Relaxed structures: RhCoCu2Al6

One point defect at a time was put into RhCoCu2Al6: Rh-on-Al antisite (next to 6 Al, 3 Co, 1 Cu and 1 Rh); Co-on-Al antisite (next to 6 Al, 4 Cu and 1 Rh). The perfect cell has 30 atoms. Its lattice was held, and the atoms relaxed.

RhCoCu2Al6 (P3m1), relaxed in r2SCAN+rVV10:
{"group": "P3m1", "cell": {"a": 4.064, "c": 10.039}, "sites": [["Al", "1a", 0, 0, 0.3304], ["Al", "1a", 0, 0, 0.8129], ["Al", "1b", "1/3", "2/3", 0.513], ["Al", "1b", "1/3", "2/3", 0.9985], ["Al", "1c", "2/3", "1/3", 0.1784], ["Al", "1c", "2/3", "1/3", 0.6708], ["Co", "1a", 0, 0, 0.5803], ["Cu", "1a", 0, 0, 0.0688], ["Cu", "1c", "2/3", "1/3", 0.9254], ["Rh", "1c", "2/3", "1/3", 0.4213]]}

A neutral Rh-on-Al antisite (next to 6 Al, 3 Co, 1 Cu and 1 Rh) in RhCoCu2Al6 (P3m1), 30-atom cell, relaxed in r2SCAN:
{"group": "P31m", "cell": {"a": 7.054, "c": 10.058}, "sites": [["Al", "1a", 0, 0, 0.8203], ["Al", "2b", "1/3", "2/3", 0.3289], ["Al", "2b", "1/3", "2/3", 0.8223], ["Al", "3c", 0, 0.3309, 0.4831], ["Al", "3c", 0, 0.3367, 0.0026], ["Al", "3c", 0, 0.6658, 0.6706], ["Al", "3c", 0, 0.6843, 0.1906], ["Co", "3c", 0, 0.6672, 0.4233], ["Cu", "1a", 0, 0, 0.0624], ["Cu", "2b", "1/3", "2/3", 0.0779], ["Cu", "3c", 0, 0.6666, 0.9316], ["Rh", "1a", 0, 0, 0.3162], ["Rh", "1a", 0, 0, 0.5793], ["Rh", "2b", "1/3", "2/3", 0.579]]}

A neutral Rh-on-Al antisite (next to 6 Al, 3 Co, 1 Cu and 1 Rh) in RhCoCu2Al6 (P3m1), 30-atom cell, relaxed in PBEsol:
{"group": "P31m", "cell": {"a": 7.043, "c": 10.045}, "sites": [["Al", "1a", 0, 0, 0.1801], ["Al", "2b", "1/3", "2/3", 0.1778], ["Al", "2b", "1/3", "2/3", 0.6717], ["Al", "3c", 0, 0.3144, 0.8086], ["Al", "3c", 0, 0.3344, 0.3289], ["Al", "3c", 0, 0.6631, 0.9968], ["Al", "3c", 0, 0.6701, 0.519], ["Co", "3c", 0, 0.3343, 0.5755], ["Cu", "1a", 0, 0, 0.938], ["Cu", "2b", "1/3", "2/3", 0.9223], ["Cu", "3c", 0, 0.333, 0.0679], ["Rh", "1a", 0, 0, 0.4216], ["Rh", "1a", 0, 0, 0.6837], ["Rh", "2b", "1/3", "2/3", 0.4214]]}

A neutral Rh-on-Al antisite (next to 6 Al, 3 Co, 1 Cu and 1 Rh) in RhCoCu2Al6 (P3m1), 30-atom cell, relaxed in r2SCAN+rVV10:
{"group": "P31m", "cell": {"a": 7.039, "c": 10.039}, "sites": [["Al", "1a", 0, 0, 0.1795], ["Al", "2b", "1/3", "2/3", 0.1776], ["Al", "2b", "1/3", "2/3", 0.6714], ["Al", "3c", 0, 0.3311, 0.5171], ["Al", "3c", 0, 0.3366, 0.9973], ["Al", "3c", 0, 0.6658, 0.329], ["Al", "3c", 0, 0.6841, 0.8096], ["Co", "3c", 0, 0.6674, 0.5766], ["Cu", "1a", 0, 0, 0.9375], ["Cu", "2b", "1/3", "2/3", 0.9222], ["Cu", "3c", 0, 0.6666, 0.0683], ["Rh", "1a", 0, 0, 0.4207], ["Rh", "1a", 0, 0, 0.6836], ["Rh", "2b", "1/3", "2/3", 0.4212]]}

A neutral Co-on-Al antisite (next to 6 Al, 4 Cu and 1 Rh) in RhCoCu2Al6 (P3m1), 30-atom cell, spin-polarized, relaxed in r2SCAN:
{"group": "P31m", "cell": {"a": 7.054, "c": 10.058}, "sites": [["Al", "1a", 0, 0, 0.3271], ["Al", "2b", "1/3", "2/3", 0.3298], ["Al", "2b", "1/3", "2/3", 0.8218], ["Al", "3c", 0, 0.3235, 0.989], ["Al", "3c", 0, 0.3347, 0.4881], ["Al", "3c", 0, 0.6648, 0.187], ["Al", "3c", 0, 0.6761, 0.6755], ["Co", "1a", 0, 0, 0.8273], ["Co", "3c", 0, 0.6661, 0.4211], ["Cu", "1a", 0, 0, 0.0774], ["Cu", "2b", "1/3", "2/3", 0.0734], ["Cu", "3c", 0, 0.6575, 0.9339], ["Rh", "1a", 0, 0, 0.5736], ["Rh", "2b", "1/3", "2/3", 0.5804]]}

A neutral Co-on-Al antisite (next to 6 Al, 4 Cu and 1 Rh) in RhCoCu2Al6 (P3m1), 30-atom cell, spin-polarized, relaxed in PBEsol:
{"group": "P31m", "cell": {"a": 7.043, "c": 10.045}, "sites": [["Al", "1a", 0, 0, 0.6732], ["Al", "2b", "1/3", "2/3", 0.1782], ["Al", "2b", "1/3", "2/3", 0.6706], ["Al", "3c", 0, 0.321, 0.3213], ["Al", "3c", 0, 0.3352, 0.8131], ["Al", "3c", 0, 0.6646, 0.5112], ["Al", "3c", 0, 0.6779, 0.0161], ["Co", "1a", 0, 0, 0.1725], ["Co", "3c", 0, 0.3327, 0.5772], ["Cu", "1a", 0, 0, 0.9222], ["Cu", "2b", "1/3", "2/3", 0.9273], ["Cu", "3c", 0, 0.3407, 0.0662], ["Rh", "1a", 0, 0, 0.4254], ["Rh", "2b", "1/3", "2/3", 0.4197]]}

A neutral Co-on-Al antisite (next to 6 Al, 4 Cu and 1 Rh) in RhCoCu2Al6 (P3m1), 30-atom cell, spin-polarized, relaxed in r2SCAN+rVV10:
{"group": "P31m", "cell": {"a": 7.039, "c": 10.039}, "sites": [["Al", "1a", 0, 0, 0.6731], ["Al", "2b", "1/3", "2/3", 0.1781], ["Al", "2b", "1/3", "2/3", 0.6705], ["Al", "3c", 0, 0.3235, 0.011], ["Al", "3c", 0, 0.3347, 0.5119], ["Al", "3c", 0, 0.6649, 0.8132], ["Al", "3c", 0, 0.6762, 0.3241], ["Co", "1a", 0, 0, 0.1727], ["Co", "3c", 0, 0.6662, 0.5787], ["Cu", "1a", 0, 0, 0.9228], ["Cu", "2b", "1/3", "2/3", 0.9266], ["Cu", "3c", 0, 0.6576, 0.0662], ["Rh", "1a", 0, 0, 0.4263], ["Rh", "2b", "1/3", "2/3", 0.4197]]}
